Relaxed structures: RuCo6Ag3

In RuCo6Ag3, every Co atom was replaced by Ni, Ir or Pt. Each began in the structure of RuCo6Ag3, and the atoms and the lattice relaxed within its symmetry.

RuCo6Ag3 (P3m1), spin-polarized, relaxed in r2SCAN:
{"group": "P3m1", "cell": {"a": 2.657, "c": 21.486}, "sites": [["Ag", "1b", "1/3", "2/3", 0.0615], ["Ag", "1b", "1/3", "2/3", 0.6413], ["Ag", "1c", "2/3", "1/3", 0.9425], ["Co", "1b", "1/3", "2/3", 0.4476], ["Co", "1b", "1/3", "2/3", 0.8344], ["Co", "1c", "2/3", "1/3", 0.169], ["Co", "1c", "2/3", "1/3", 0.3586], ["Co", "1c", "2/3", "1/3", 0.5335], ["Co", "1c", "2/3", "1/3", 0.7494], ["Ru", "1b", "1/3", "2/3", 0.2621]]}

RuNi6Ag3 (P3m1), spin-polarized, relaxed in PBEsol:
{"group": "P3m1", "cell": {"a": 2.642, "c": 21.032}, "sites": [["Ag", "1b", "1/3", "2/3", 0.0619], ["Ag", "1b", "1/3", "2/3", 0.642], ["Ag", "1c", "2/3", "1/3", 0.9422], ["Ni", "1b", "1/3", "2/3", 0.4474], ["Ni", "1b", "1/3", "2/3", 0.8361], ["Ni", "1c", "2/3", "1/3", 0.1681], ["Ni", "1c", "2/3", "1/3", 0.3565], ["Ni", "1c", "2/3", "1/3", 0.5356], ["Ni", "1c", "2/3", "1/3", 0.7484], ["Ru", "1b", "1/3", "2/3", 0.2618]]}

RuIr6Ag3 (P3m1), relaxed in PBEsol:
{"group": "P3m1", "cell": {"a": 2.732, "c": 22.735}, "sites": [["Ag", "1b", "1/3", "2/3", 0.0568], ["Ag", "1b", "1/3", "2/3", 0.6456], ["Ag", "1c", "2/3", "1/3", 0.95], ["Ir", "1b", "1/3", "2/3", 0.4451], ["Ir", "1b", "1/3", "2/3", 0.8442], ["Ir", "1c", "2/3", "1/3", 0.163], ["Ir", "1c", "2/3", "1/3", 0.3486], ["Ir", "1c", "2/3", "1/3", 0.54], ["Ir", "1c", "2/3", "1/3", 0.7513], ["Ru", "1b", "1/3", "2/3", 0.2554]]}

RuPt6Ag3 (P3m1), relaxed in PBEsol:
{"group": "P3m1", "cell": {"a": 2.747, "c": 23.366}, "sites": [["Ag", "1b", "1/3", "2/3", 0.0552], ["Ag", "1b", "1/3", "2/3", 0.6474], ["Ag", "1c", "2/3", "1/3", 0.9523], ["Pt", "1b", "1/3", "2/3", 0.4448], ["Pt", "1b", "1/3", "2/3", 0.8507], ["Pt", "1c", "2/3", "1/3", 0.1584], ["Pt", "1c", "2/3", "1/3", 0.3445], ["Pt", "1c", "2/3", "1/3", 0.5454], ["Pt", "1c", "2/3", "1/3", 0.7492], ["Ru", "1b", "1/3", "2/3", 0.2522]]}

RuPt6Ag3 (P3m1), held on the lattice of RuCo6Ag3, relaxed in r2SCAN:
{"group": "P3m1", "cell": {"a": 2.657, "c": 21.486}, "sites": [["Ag", "1b", "1/3", "2/3", 0.0521], ["Ag", "1b", "1/3", "2/3", 0.6491], ["Ag", "1c", "2/3", "1/3", 0.9531], ["Pt", "1b", "1/3", "2/3", 0.4465], ["Pt", "1b", "1/3", "2/3", 0.8523], ["Pt", "1c", "2/3", "1/3", 0.1537], ["Pt", "1c", "2/3", "1/3", 0.3451], ["Pt", "1c", "2/3", "1/3", 0.5482], ["Pt", "1c", "2/3", "1/3", 0.75], ["Ru", "1b", "1/3", "2/3", 0.2499]]}

RuPt6Ag3 (P3m1), held on the lattice of RuCo6Ag3, relaxed in PBEsol:
{"group": "P3m1", "cell": {"a": 2.63, "c": 21.184}, "sites": [["Ag", "1b", "1/3", "2/3", 0.0517], ["Ag", "1b", "1/3", "2/3", 0.6494], ["Ag", "1c", "2/3", "1/3", 0.953], ["Pt", "1b", "1/3", "2/3", 0.4468], ["Pt", "1b", "1/3", "2/3", 0.8523], ["Pt", "1c", "2/3", "1/3", 0.1531], ["Pt", "1c", "2/3", "1/3", 0.3453], ["Pt", "1c", "2/3", "1/3", 0.5486], ["Pt", "1c", "2/3", "1/3", 0.7501], ["Ru", "1b", "1/3", "2/3", 0.2496]]}
